Orthorhombic SiMoN2F4 from first principles

SiMoN2F4 was built from GeMoN2F4 (Cm; itself made from PNF2 by substitution) by replacing Ge by Si.

Method
Structure relaxed by PBE+D3(BJ) in the program GPAW. Also run on that structure: GLLB-SC (GPAW). Relaxed separately: the machine-learned potential PET-MAD-S 1.6+D3(BJ).

Computing times, on virtual CPUs of a shared server
Method | k-points | One run
PBE+D3(BJ) (GPAW) | 7×7×5 | 4.7 min on 2 CPUs
GLLB-SC (GPAW) | 7×7×5 | 3 min on 2 CPUs
PET-MAD-S 1.6+D3(BJ) | n/a | under 1 s on 1 CPU
One run is the wall time to compute the 8-atom cell from scratch, at fixed geometry with those k-points, plus any analysis of its bands, orbitals and charges, which differs between methods.

A machine-learned potential finds that this structure, once disturbed, distorts and gains at least 25 meV per atom.

Structure
{"space_group": "Amm2 (No. 38)", "abc_angstrom": [5.641, 8.266, 4.983], "angles": [90, 90, 90], "sites": [["N", "4c", 0.2519, 0, 0.0081], ["F", "4e", 0.5, 0.1536, 0.4002], ["F", "4d", 0, 0.3198, 0.0869], ["Si", "2b", 0.5, 0, 0.2015], ["Mo", "2a", 0, 0, 0.8081]]}

Si has 2 F at 1.61 and 2 N at 1.70 Å; Mo has 2 F at 1.85 and 2 N at 1.74 Å.

Properties
Property | Method and value
Band gap (eV) | PBE+D3(BJ) gives 2.39, GLLB-SC gives 4.00
Formation energy (eV/atom) | PBE+D3(BJ) gives −1.818, PET-MAD-S 1.6+D3(BJ) gives −2.055
Volume per atom (Å³) | PBE+D3(BJ) gives 14.52, PET-MAD-S 1.6+D3(BJ) gives 14.19
Bulk modulus (GPa) | PET-MAD-S 1.6+D3(BJ) gives 25

In PBE+D3(BJ) the gap is direct; the valence edge is mainly N p; the conduction edge is mainly Mo d.

Stability
At 0 K, PET-MAD-S 1.6+D3(BJ) finds a vibration that is very soft or unstable.